Trigonal K2InBiBr6 from first principles

The starting structure is a calculated one from the Alexandria database (agm004956237).

Method
GPAW relaxed the cell in PBEsol, with GPAW's PBE PAW data sets, plane waves to 550 eV, Gaussian smearing of 0.02 eV. That geometry also served for the hybrid HSE06 (VASP). A copy was also relaxed with the machine-learned potential MACE-MPA-0.

Computing times, on virtual CPUs of a shared Intel Xeon server
Method | k-points | One run
PBEsol (GPAW) | 4×4×4 | 3.1 min on 2 CPUs
r2SCAN (GPAW) | 4×4×4 | 11 min on 6 CPUs
TM (VASP) | 4×4×4 | not given
HSE06 (VASP) | 2×2×2 | not given
DD-RSH-CAM (VASP) | 2×2×2 | not given
MACE-MPA-0 | n/a | under 1 s on 1 CPU
One run is the wall time to compute the 10-atom cell from scratch, at fixed geometry with those k-points, plus any analysis of its bands, orbitals and charges, which differs between methods. One run of DD-RSH-CAM (VASP) leaves out the run for its permittivity.

Spin-orbit coupling is left out of the properties listed below, though the crystal holds Bi. The formation energy's elemental references include the Br2 molecule.

Structure
Trigonal, R3 (No. 146, hexagonal axes), with a = 7.951 Å, c = 20.583 Å
K 3a (0, 0, 0.9977), 3a (0, 0, 0.4906)
Br 9b (0.3381, 0.0646, 0.1077), 9b (0.2936, 0.3648, 0.2796)
In 3a (0, 0, 0.2035)
Bi 3a (0, 0, 0.6987)

Stability
At 0 K, PBEsol finds no imaginary vibration at the zone centre.

Properties
Property | Method and value
Band gap (eV) | PBEsol gives 1.39, HSE06 gives 1.98
Formation energy (eV/atom) | PBEsol gives −1.266, MACE-MPA-0 gives −1.323
Volume per atom (Å³) | PBEsol gives 37.56, MACE-MPA-0 gives 41.07
Bulk modulus (GPa) | PBEsol gives 16, MACE-MPA-0 gives 15
Harmonic-mean electron mass (m_e) | PBEsol gives 0.447
Harmonic-mean hole mass (m_e) | PBEsol gives 0.25

In PBEsol the gap is direct; the valence edge is mainly Br p and In s. TM in the program VASP disagrees on the harmonic-mean electron mass, giving 0.646 m_e. r2SCAN in the program GPAW disagrees on the harmonic-mean electron mass, giving 0.561 m_e.